Relaxed structures: Cd3Br4Cl2

Sheets with different numbers of (100) layers were taken from layered Cd3Br4Cl2, stacked as in the bulk. Indices refer to the conventional cell of the ordered crystal (P-1). On the hexagonal axes of the simpler crystal in which Br and Cl aren't told apart, (100) is of the type {0001}. Each sheet stands free in vacuum, and its atoms and in-plane lattice relaxed.

Cd3Br4Cl2 (P-1), relaxed in rev-vdW-DF2 (VASP):
{"group": "P-1", "cell": {"a": 6.594, "b": 6.844, "c": 6.851, "alpha": 119.95, "beta": 99.63, "gamma": 100.65}, "sites": [["Br", "2i", 0.2575, 0.424, 0.0888], ["Br", "2i", 0.2576, 0.7555, 0.7507], ["Cd", "1a", 0, 0, 0], ["Cd", "2i", 0.0031, 0.3289, 0.665], ["Cl", "2i", 0.2325, 0.0783, 0.4097]]}

A sheet of Cd3Br4Cl2 (P-1), 1 layer, relaxed in r2SCAN+D3(BJ) (VASP):
9
Lattice="6.8093 -0.0017 0 -3.4049 5.8988 0 0 0 16.1801" pbc="T T F"
Br 1.141 1.965 6.492
Br 1.132 5.892 6.492
Cl -2.273 3.938 6.678
Cd 0 0 8.09
Cd 3.424 1.977 8.09
Cd -0.02 3.921 8.09
Cl -1.132 1.961 9.502
Br 2.273 0.005 9.688
Br 2.263 3.932 9.688

A sheet of Cd3Br4Cl2 (P-1), 1 layer, relaxed in rev-vdW-DF2 (VASP):
9
Lattice="6.8288 -0.0012 0 -3.4142 5.915 0 0 0 16.1801" pbc="T T F"
Br 1.143 1.971 6.481
Br 1.136 5.909 6.481
Cl -2.278 3.947 6.664
Cd 0 0 8.09
Cd 3.434 1.982 8.09
Cd -0.019 3.932 8.09
Cl -1.136 1.968 9.516
Br 2.279 0.004 9.699
Br 2.271 3.943 9.699

A sheet of Cd3Br4Cl2 (P-1), 2 layers, relaxed in r2SCAN+D3(BJ) (VASP):
18
Lattice="6.8103 -0.0009 0 -3.4047 5.9021 0 0 0 22.3523" pbc="T T F"
Br 1.136 1.967 6.457
Br 1.137 5.894 6.458
Cl -2.268 3.942 6.645
Cd 3.43 1.979 8.044
Cd -0.001 0.004 8.06
Cd -0.02 3.92 8.06
Cl 5.674 1.962 9.475
Br 2.278 0.015 9.639
Br 2.268 3.927 9.639
Br 6.736 0.01 12.713
Br -0.084 3.923 12.713
Cl 3.33 1.975 12.877
Cd 2.214 0.018 14.292
Cd 5.574 1.958 14.308
Cd 2.195 3.934 14.292
Cl 1.058 5.898 15.708
Br 1.058 1.97 15.895
Br 4.463 3.945 15.894

A sheet of Cd3Br4Cl2 (P-1), 2 layers, relaxed in rev-vdW-DF2 (VASP):
18
Lattice="6.8321 -0.0006 0 -3.4153 5.9207 0 0 0 22.3523" pbc="T T F"
Br 1.137 1.973 6.448
Br 1.141 5.913 6.449
Cl -2.275 3.953 6.633
Cd 3.441 1.985 8.043
Cd -0.002 0.004 8.062
Cd -0.021 3.932 8.062
Cl 5.69 1.969 9.495
Br 2.284 0.015 9.654
Br 2.276 3.938 9.654
Br 6.757 0.012 12.698
Br -0.083 3.936 12.698
Cl 3.344 1.981 12.857
Cd 2.222 0.019 14.29
Cd 5.593 1.965 14.309
Cd 2.204 3.946 14.29
Cl 1.061 5.918 15.72
Br 1.065 1.977 15.905
Br 4.477 3.958 15.903
